Relaxed structures: TiMnFe4

Shear strain was applied to TiMnFe4 between [001] and [110]. The strain is the decrease of the right angle between them, in hundredths of a radian. Only the atoms relaxed in the strained cells.

TiMnFe4 (F-43m), +1.12% shear strain between [001] and [110], spin-polarized, relaxed in PBEsol (VASP):
{"group": "Cm", "cell": {"a": 8.027, "b": 4.659, "c": 4.659, "beta": 124.84}, "sites": [["Fe", "2a", 0.3754, 0, 0.6245], ["Fe", "2a", 0.3755, 0, 0.1265], ["Fe", "4b", 0.1245, 0.251, 0.6245], ["Mn", "2a", 0.25, 0.5, 0.25], ["Ti", "2a", 0, 0, 0.0001]]}

TiMnFe4 (F-43m), +2.25% shear strain between [001] and [110], spin-polarized, relaxed in PBEsol (VASP):
{"group": "Cm", "cell": {"a": 7.984, "b": 4.659, "c": 4.659, "beta": 124.4}, "sites": [["Fe", "2a", 0.3754, 0, 0.6245], ["Fe", "2a", 0.3756, 0, 0.1266], ["Fe", "4b", 0.1245, 0.251, 0.6244], ["Mn", "2a", 0.25, 0.5, 0.25], ["Ti", "2a", 0, 0, 0.0001]]}

TiMnFe4 (F-43m), +3.38% shear strain between [001] and [110], spin-polarized, relaxed in PBEsol (VASP):
{"group": "Cm", "cell": {"a": 7.941, "b": 4.659, "c": 4.66, "beta": 123.97}, "sites": [["Fe", "2a", 0.3753, 0, 0.6245], ["Fe", "2a", 0.3756, 0, 0.1266], ["Fe", "4b", 0.1245, 0.251, 0.6243], ["Mn", "2a", 0.25, 0.5, 0.25], ["Ti", "2a", 0, 0, 0.0002]]}
